LaTeO4F (C2/m)

The starting structure is a calculated one from the Alexandria database (agm005047079).

Our DFT code relaxed the cell in HSE06, with our DFT code's soft PAW datasets, plane waves to 420 eV, Gaussian smearing of 0.02 eV. A copy was also relaxed with r2SCAN (our DFT code), the machine-learned potential SevenNet-0 and r2SCAN+D3(BJ)-ATM (our DFT code).

Computing times, on virtual CPUs of a shared AMD EPYC server
Method | k-points | One run
HSE06 (our DFT code) | 4×4×4 | 94 s on 2 CPUs
HSE06 (VASP) | 3×3×3 | not given
r2SCAN (our DFT code) | 4×4×4 | 62 s on 1 CPU
r2SCAN+D3(BJ)-ATM (our DFT code) | 4×4×4 | 98 s on 2 CPUs
HISS (our DFT code) | 3×3×3 | 72 s on 2 CPUs
SevenNet-0 | n/a | under 1 s on 1 CPU
One run is the wall time to compute the 14-atom cell from scratch, at fixed geometry with those k-points, plus any analysis of its bands, orbitals and charges, which differs between methods. Semilocal runs correct the energies, forces and stresses of HSE06 (VASP) and HISS (our DFT code) for a coarse k-mesh, and a single run's time leaves them out.

Spin-orbit coupling is left out of the properties listed below, though the crystal holds Te.

The crystal is monoclinic, C2/m (No. 12), with a = 9.861 Å, b = 7.670 Å, c = 7.267 Å, β = 106.9°. Its sites are O 4i (0.246, 0, 0.471), 4i (0.465, 0, 0.249), 8j (0.200, 0.320, 0.149); F 4i (0.021, 0, 0.834); Te 4i (0.652, 0, 0.281); La 4i (0.205, 0, 0.120). La has 2 F at 2.33 to 2.35 and 6 O at 2.45 to 2.77 Å; Te has 4 O at 1.79 to 1.82 Å.

At 0 K, PBEsol in our DFT code finds no imaginary vibration at the zone centre, though SevenNet-0 finds almost no stiffness against one strain.

Property | Method and value
Band gap (eV) | HSE06 gives 5.14, r2SCAN gives 3.77, r2SCAN+D3(BJ)-ATM gives 3.79
Formation energy (eV/atom) | HSE06 gives −2.169, r2SCAN gives −2.276, SevenNet-0 gives −2.175, r2SCAN+D3(BJ)-ATM gives −2.294
Volume per atom (Å³) | HSE06 gives 18.78, r2SCAN gives 18.62, SevenNet-0 gives 19.04, r2SCAN+D3(BJ)-ATM gives 18.40
Harmonic-mean electron mass (m_e) | r2SCAN gives 0.920, r2SCAN+D3(BJ)-ATM gives 0.900
Highest TO phonon at Γ (cm⁻¹) | SevenNet-0 gives 813

In HSE06 the gap is direct; the valence edge is mainly O p; the conduction edge is mainly O p and Te s.